Crystal record: PtNiSi (P3m1)

The starting structure is that of Ni2Si (P6_3/mmc), with 1/2 of the Ni replaced by Pt in one ordered arrangement.

PBE: plane-wave DFT, gave the structure
PET-OMat-S: machine-learned potential, relaxed for itself

Computing times, on virtual CPUs of a shared Intel Xeon (Granite Rapids) server
Method | k-points | One run
PBE | 12×12×6 | 92 s on 1 CPU
r2SCAN+rVV10 | 12×12×6 | 3.1 min on 1 CPU
PET-OMat-S | n/a | under 1 s on 1 CPU
One run is the wall time to compute the 6-atom cell from scratch, at fixed geometry with those k-points, plus any analysis of its bands, orbitals and charges, which differs between methods.

The density of states is a broadened average over interpolated bands, and can be 20% or more from the value at the Fermi level itself. The properties listed below are for a state with no moment on Ni.

Formation energy (eV/atom): PBE gives −0.533, PET-OMat-S gives −0.526
Volume per atom (Å³): PBE gives 13.75, PET-OMat-S gives 13.59
Bulk modulus (GPa): PBE gives 167, PET-OMat-S gives 165
Density of states at E_F (states/eV per atom): PBE gives 0.39
Shear modulus (GPa): PBE gives 58, PET-OMat-S gives 56
Highest phonon at Γ (cm⁻¹): PBE gives 369, PET-OMat-S gives 364

It has no band gap in PBE, and the states at the Fermi level are mainly Ni d and Pt d.

At 0 K, PBE finds no imaginary vibration at the zone centre.

The crystal is trigonal (P3m1). Its primitive cell in extended XYZ format, in Å:
6
Lattice="3.8952 0 0 -1.9476 3.3733 0 0 0 6.2804" pbc="T T T"
Si 0 0 0.949
Si 1.948 1.124 4.396
Ni 0 0 4.979
Ni 0 2.249 0.093
Pt 1.948 1.124 1.781
Pt 0 2.249 3.504